Tetragonal AgCuAl2Se4 from first principles

The starting structure is a calculated one from the Alexandria database (agm004851922).

The geometry is from r2SCAN (our DFT code, 500 eV cutoff) under symmetry constraints. Single-point runs followed with the hybrid HISS+SOC (our DFT code). Values from the hybrid HSE06 (our DFT code) and PBEsol (our DFT code) follow a separate relaxation.

Computing times, on virtual CPUs of a shared AMD EPYC server
Method | k-points | One run
r2SCAN (our DFT code) | 7×7×7 | 86 s on 1 CPU
r2SCAN (VASP) | 7×7×7 | not given
PBEsol (our DFT code) | 7×7×7 | 66 s on 1 CPU
r2SCAN+D3(BJ) (our DFT code) | 7×7×7 | 86 s on 2 CPUs
MS0 (VASP) | 7×7×7 | not given
HSE06 (our DFT code) | 7×7×7 | 85 s on 8 CPUs
HISS+SOC (our DFT code) | 4×4×4 | 3.3 min on 6 CPUs
One run is the wall time to compute the 8-atom cell from scratch, at fixed geometry with those k-points, plus any analysis of its bands, orbitals and charges, which differs between methods.

HISS is a doubly range-separated hybrid on PBE, with exact exchange only at middle range.

data_AgCuAl2Se4
_symmetry_space_group_name_H-M 'I-42m'
_symmetry_Int_Tables_number 121
_cell_length_a 5.595
_cell_length_b 5.595
_cell_length_c 11.771
_cell_angle_alpha 90
_cell_angle_beta 90
_cell_angle_gamma 90
loop_
_atom_site_label
_atom_site_fract_x
_atom_site_fract_y
_atom_site_fract_z
Al1 0 0.5 0.25
Cu1 0 0 0.5
Se1 0.2654 0.2654 0.132
Ag1 0 0 0

Al has 4 Se at 2.42 Å; Cu has 4 Se at 2.42 Å; Ag has 4 Se at 2.61 Å.

Property | Method and value
Band gap (eV) | r2SCAN gives 1.09, HSE06 gives 1.76, PBEsol gives 0.55, HISS+SOC gives 2.15
Formation energy (eV/atom) | r2SCAN gives −0.714, HSE06 gives −0.757, PBEsol gives −0.559
Volume per atom (Å³) | r2SCAN gives 23.03, HSE06 gives 23.28, PBEsol gives 22.61
Bulk modulus (GPa) | PBEsol gives 68
Harmonic-mean electron mass (m_e) | r2SCAN gives 0.155, PBEsol gives 0.100
Harmonic-mean hole mass (m_e) | r2SCAN gives 0.42, PBEsol gives 0.25
Shear modulus (GPa) | PBEsol gives 22

In r2SCAN the gap is direct; the valence edge is mainly Se p and Cu d; the conduction edge is mainly Al s and Se s.

At 0 K, PBEsol finds no imaginary vibration at the zone centre.